Relaxed structures: BaAg2GeSSe3

A uniaxial stress strained BaAg2GeSSe3 along [100]. Positive strain is tensile. Indices refer to the conventional cell of the ordered crystal (Cm). On the tetragonal axes of the simpler crystal in which S and Se aren't told apart, [100] is of the type <001>. The atoms and the rest of the lattice relaxed, so that the only stress is the imposed one.

BaAg2GeSSe3 (Cm), unstable to distortion according to a learned potential, relaxed in HSE06 (VASP):
{"group": "Cm", "cell": {"a": 8.427, "b": 10.04, "c": 6.493, "beta": 129.94}, "sites": [["Ag", "4b", 0.4972, 0.2571, 0.9991], ["Ba", "2a", 0.0078, 0.5, 0.5052], ["Ge", "2a", 0.0009, 0, 0.4851], ["S", "2a", 0.47, 0.5, 0.1198], ["Se", "2a", 0.3512, 0, 0.8763], ["Se", "4b", 0.3443, 0.3082, 0.4936]]}

BaAg2GeSSe3 (Cm), unstable to distortion according to a learned potential, relaxed in PBEsol (VASP):
{"group": "Cm", "cell": {"a": 8.25, "b": 9.897, "c": 6.402, "beta": 129.88}, "sites": [["Ag", "4b", 0.4949, 0.258, 0.9987], ["Ba", "2a", 0.0088, 0.5, 0.5049], ["Ge", "2a", 0.0011, 0, 0.4846], ["S", "2a", 0.4706, 0.5, 0.1127], ["Se", "2a", 0.3599, 0, 0.8842], ["Se", "4b", 0.3413, 0.3042, 0.4941]]}

BaAg2GeSSe3 (Cm), -0.75% uniaxial strain along [100], relaxed in HSE06 (VASP):
{"group": "Cm", "cell": {"a": 8.367, "b": 10.06, "c": 6.482, "beta": 129.7}, "sites": [["Ag", "4b", 0.4972, 0.2571, 0.9986], ["Ba", "2a", 0.0073, 0.5, 0.5049], ["Ge", "2a", 0.001, 0, 0.4853], ["S", "2a", 0.4715, 0.5, 0.1207], ["Se", "2a", 0.3517, 0, 0.8769], ["Se", "4b", 0.3436, 0.3083, 0.4934]]}

BaAg2GeSSe3 (Cm), -0.75% uniaxial strain along [100], relaxed in PBEsol (VASP):
{"group": "Cm", "cell": {"a": 8.188, "b": 9.917, "c": 6.39, "beta": 129.63}, "sites": [["Ag", "4b", 0.4947, 0.2581, 0.9981], ["Ba", "2a", 0.0084, 0.5, 0.5049], ["Ge", "2a", 0.0013, 0, 0.4848], ["S", "2a", 0.4719, 0.5, 0.1133], ["Se", "2a", 0.3605, 0, 0.885], ["Se", "4b", 0.3407, 0.3042, 0.4938]]}

BaAg2GeSSe3 (Cm), -0.75% uniaxial strain along [100], relaxed in r2SCAN (VASP):
{"group": "Cm", "cell": {"a": 8.294, "b": 10.061, "c": 6.459, "beta": 129.51}, "sites": [["Ag", "4b", 0.4955, 0.2574, 0.9976], ["Ba", "2a", 0.0081, 0.5, 0.5059], ["Ge", "2a", 0.0013, 0, 0.4854], ["S", "2a", 0.473, 0.5, 0.1194], ["Se", "2a", 0.3538, 0, 0.8804], ["Se", "4b", 0.3429, 0.3071, 0.4928]]}

BaAg2GeSSe3 (Cm), -1.5% uniaxial strain along [100], relaxed in HSE06 (VASP):
{"group": "Cm", "cell": {"a": 8.303, "b": 10.082, "c": 6.47, "beta": 129.44}, "sites": [["Ag", "4b", 0.497, 0.2571, 0.9982], ["Ba", "2a", 0.0068, 0.5, 0.5045], ["Ge", "2a", 0.0011, 0, 0.4855], ["S", "2a", 0.4729, 0.5, 0.1215], ["Se", "2a", 0.3522, 0, 0.8774], ["Se", "4b", 0.3429, 0.3083, 0.4933]]}

BaAg2GeSSe3 (Cm), -1.5% uniaxial strain along [100], relaxed in PBEsol (VASP):
{"group": "Cm", "cell": {"a": 8.126, "b": 9.937, "c": 6.379, "beta": 129.39}, "sites": [["Ag", "4b", 0.4945, 0.2581, 0.9977], ["Ba", "2a", 0.0082, 0.5, 0.5049], ["Ge", "2a", 0.0014, 0, 0.4849], ["S", "2a", 0.4732, 0.5, 0.1139], ["Se", "2a", 0.3609, 0, 0.8858], ["Se", "4b", 0.3401, 0.3041, 0.4936]]}

BaAg2GeSSe3 (Cm), -1.5% uniaxial strain along [100], relaxed in r2SCAN (VASP):
{"group": "Cm", "cell": {"a": 8.231, "b": 10.082, "c": 6.447, "beta": 129.26}, "sites": [["Ag", "4b", 0.4954, 0.2574, 0.9972], ["Ba", "2a", 0.0078, 0.5, 0.5057], ["Ge", "2a", 0.0014, 0, 0.4856], ["S", "2a", 0.4741, 0.5, 0.12], ["Se", "2a", 0.3543, 0, 0.8809], ["Se", "4b", 0.3423, 0.3071, 0.4926]]}

BaAg2GeSSe3 (Cm), -2.25% uniaxial strain along [100], relaxed in HSE06 (VASP):
{"group": "Cm", "cell": {"a": 8.24, "b": 10.103, "c": 6.458, "beta": 129.18}, "sites": [["Ag", "4b", 0.4969, 0.2571, 0.9978], ["Ba", "2a", 0.0064, 0.5, 0.5043], ["Ge", "2a", 0.0012, 0, 0.4857], ["S", "2a", 0.4744, 0.5, 0.1223], ["Se", "2a", 0.3527, 0, 0.8779], ["Se", "4b", 0.3422, 0.3084, 0.493]]}

BaAg2GeSSe3 (Cm), -2.25% uniaxial strain along [100], relaxed in PBEsol (VASP):
{"group": "Cm", "cell": {"a": 8.065, "b": 9.957, "c": 6.367, "beta": 129.13}, "sites": [["Ag", "4b", 0.4943, 0.2581, 0.9972], ["Ba", "2a", 0.008, 0.5, 0.505], ["Ge", "2a", 0.0015, 0, 0.485], ["S", "2a", 0.4743, 0.5, 0.1144], ["Se", "2a", 0.3613, 0, 0.8866], ["Se", "4b", 0.3396, 0.3041, 0.4933]]}

BaAg2GeSSe3 (Cm), -2.25% uniaxial strain along [100], relaxed in r2SCAN (VASP):
{"group": "Cm", "cell": {"a": 8.168, "b": 10.102, "c": 6.435, "beta": 129.0}, "sites": [["Ag", "4b", 0.4953, 0.2574, 0.9968], ["Ba", "2a", 0.0075, 0.5, 0.5056], ["Ge", "2a", 0.0016, 0, 0.4859], ["S", "2a", 0.4752, 0.5, 0.1206], ["Se", "2a", 0.3547, 0, 0.8815], ["Se", "4b", 0.3417, 0.3071, 0.4924]]}

BaAg2GeSSe3 (Cm), -2.25% uniaxial strain along [100], other dimensions held, relaxed in HSE06 (VASP):
{"group": "Cm", "cell": {"a": 8.24, "b": 10.039, "c": 6.433, "beta": 129.31}, "sites": [["Ag", "4b", 0.4961, 0.257, 0.9979], ["Ba", "2a", 0.0074, 0.5, 0.505], ["Ge", "2a", 0.0012, 0, 0.4855], ["S", "2a", 0.4734, 0.5, 0.1205], ["Se", "2a", 0.353, 0, 0.8791], ["Se", "4b", 0.3428, 0.3076, 0.493]]}

BaAg2GeSSe3 (Cm), -2.25% uniaxial strain along [100], other dimensions held, relaxed in PBEsol (VASP):
{"group": "Cm", "cell": {"a": 8.065, "b": 9.897, "c": 6.343, "beta": 129.24}, "sites": [["Ag", "4b", 0.4933, 0.2579, 0.9968], ["Ba", "2a", 0.0092, 0.5, 0.5063], ["Ge", "2a", 0.0016, 0, 0.485], ["S", "2a", 0.4742, 0.5, 0.1134], ["Se", "2a", 0.3614, 0, 0.8879], ["Se", "4b", 0.3399, 0.3034, 0.4928]]}

BaAg2GeSSe3 (Cm), -2.25% uniaxial strain along [100], other dimensions held, relaxed in r2SCAN (VASP):
{"group": "Cm", "cell": {"a": 8.168, "b": 10.039, "c": 6.41, "beta": 129.08}, "sites": [["Ag", "4b", 0.4946, 0.2572, 0.9966], ["Ba", "2a", 0.0084, 0.5, 0.5067], ["Ge", "2a", 0.0017, 0, 0.4858], ["S", "2a", 0.4748, 0.5, 0.1192], ["Se", "2a", 0.3548, 0, 0.8829], ["Se", "4b", 0.342, 0.3064, 0.4921]]}
